Relaxed structures: Ga2Al2P3As

The amount of Cd in Ga2Al2P3As was varied, by putting it in place of one Al atom (next to 4 P) in cells of 32 and 16 atoms. In each cell the atoms and the lattice relaxed.

Ga2Al2P3As (Amm2), relaxed in PBE (VASP):
{"group": "Amm2", "cell": {"a": 3.937, "b": 7.871, "c": 11.112}, "sites": [["Al", "2a", 0, 0, 0.0054], ["Al", "2a", 0, 0, 0.4993], ["As", "2b", 0.5, 0, 0.8758], ["Ga", "4e", 0.5, 0.2452, 0.2478], ["P", "2b", 0.5, 0, 0.3755], ["P", "4d", 0, 0.2494, 0.6243]]}

Ga2Al2P3As (Amm2), relaxed in r2SCAN (VASP):
{"group": "Amm2", "cell": {"a": 3.903, "b": 7.802, "c": 11.015}, "sites": [["Al", "2a", 0, 0, 0.0049], ["Al", "2a", 0, 0, 0.4993], ["As", "2b", 0.5, 0, 0.8753], ["Ga", "4e", 0.5, 0.2453, 0.2479], ["P", "2b", 0.5, 0, 0.3751], ["P", "4d", 0, 0.2495, 0.6247]]}

Ga2Al2P3As (Amm2), relaxed in LDA (CP2K):
{"group": "Amm2", "cell": {"a": 3.87, "b": 7.74, "c": 10.922}, "sites": [["Al", "2a", 0, 0, 0.0049], ["Al", "2a", 0, 0, 0.4994], ["As", "2b", 0.5, 0, 0.8754], ["Ga", "4e", 0.5, 0.2454, 0.2479], ["P", "2b", 0.5, 0, 0.375], ["P", "4d", 0, 0.2494, 0.6248]]}

Cd substituting for Al (next to 4 P) in Ga2Al2P3As (Amm2), 12.5% Cd, relaxed in PBE (VASP):
{"group": "Cmm2", "cell": {"a": 7.853, "b": 15.837, "c": 11.222}, "sites": [["Al", "2a", 0, 0, 0.0064], ["Al", "2b", 0, 0.5, 0.0046], ["Al", "2b", 0, 0.5, 0.5004], ["Al", "4e", 0, 0.2479, 0.9994], ["Al", "4e", 0, 0.2519, 0.5075], ["As", "4c", 0.25, 0.25, 0.3755], ["As", "4d", 0.2491, 0, 0.8743], ["Cd", "2a", 0, 0, 0.5022], ["Ga", "8f", 0.2466, 0.3768, 0.2462], ["Ga", "8f", 0.2498, 0.1293, 0.7496], ["P", "4c", 0.25, 0.25, 0.8782], ["P", "4d", 0.2368, 0.5, 0.3655], ["P", "4e", 0, 0.1248, 0.125], ["P", "4e", 0, 0.1321, 0.6312], ["P", "4e", 0, 0.373, 0.1197], ["P", "4e", 0, 0.3767, 0.6252]]}

Cd substituting for Al (next to 4 P) in Ga2Al2P3As (Amm2), 12.5% Cd, relaxed in LDA (CP2K):
{"group": "Cmm2", "cell": {"a": 7.71, "b": 15.559, "c": 11.031}, "sites": [["Al", "2a", 0, 0, 0.0059], ["Al", "2b", 0, 0.5, 0.0042], ["Al", "2b", 0, 0.5, 0.5009], ["Al", "4e", 0, 0.2479, 0.9995], ["Al", "4e", 0, 0.2515, 0.5068], ["As", "4c", 0.25, 0.25, 0.3752], ["As", "4d", 0.2492, 0, 0.874], ["Cd", "2a", 0, 0, 0.5021], ["Ga", "8f", 0.2467, 0.3766, 0.2465], ["Ga", "8f", 0.25, 0.371, 0.7497], ["P", "4c", 0.25, 0.25, 0.8774], ["P", "4d", 0.238, 0.5, 0.3657], ["P", "4e", 0, 0.1247, 0.1255], ["P", "4e", 0, 0.1314, 0.6311], ["P", "4e", 0, 0.3731, 0.1203], ["P", "4e", 0, 0.3764, 0.6256]]}

Cd substituting for Al (next to 4 P) in Ga2Al2P3As (Amm2), 25% Cd, relaxed in PBE (VASP):
16
Lattice="3.9663 -3.9678 5.6175 -3.9663 3.9678 5.6175 -3.9663 -3.9678 5.6175" pbc="T T T"
Al 0 0 0.063
P -2.063 0 4.165
Cd 0 0 5.612
Al 0 -3.968 5.689
P -3.966 -1.98 7.017
P -3.966 1.98 7.017
P 0 -2.056 7.071
Ga -1.973 -5.895 8.401
Ga 1.973 -5.895 8.401
Ga -1.973 -2.041 8.401
Ga 1.973 -2.041 8.401
P -1.903 -3.968 9.782
As -5.95 0 9.831
As -1.983 0 9.831
Al 0 -3.968 11.217
P -3.966 -1.911 12.688

Cd substituting for Al (next to 4 P) in Ga2Al2P3As (Amm2), 25% Cd, relaxed in r2SCAN (VASP):
16
Lattice="3.9284 -3.9285 5.57 -3.9284 3.9285 5.57 -3.9284 -3.9285 5.57" pbc="T T T"
Al 0 0 0.056
P -2.046 0 4.125
Al 0 -3.929 5.628
Cd 0 0 5.564
P -3.928 -1.963 6.964
P 0 -2.04 7.016
P -3.928 1.963 6.964
Ga -1.955 -5.841 8.332
Ga 1.955 -5.841 8.332
Ga -1.955 -2.016 8.332
Ga 1.955 -2.016 8.332
P -1.882 -3.929 9.695
As -5.895 0 9.743
As -1.962 0 9.743
Al 0 -3.929 11.128
P -3.928 -1.889 12.586

Cd substituting for Al (next to 4 P) in Ga2Al2P3As (Amm2), 25% Cd, relaxed in LDA (CP2K):
16
Lattice="3.8915 -3.8941 5.5219 -3.8915 3.8941 5.5219 -3.8915 -3.8941 5.5219" pbc="T T T"
Al 0 0 0.056
P -2.016 0 4.093
Cd 0 0 5.519
Al 0 -3.894 5.583
P -3.891 -1.944 6.904
P -3.891 1.944 6.904
P 0 -2.012 6.952
Ga -1.938 -5.789 8.259
Ga 1.938 -5.789 8.259
Ga -1.938 -1.999 8.259
Ga 1.938 -1.999 8.259
P -1.875 -3.894 9.615
As -5.838 0 9.658
As -1.945 0 9.658
Al 0 -3.894 11.03
P -3.891 -1.882 12.474
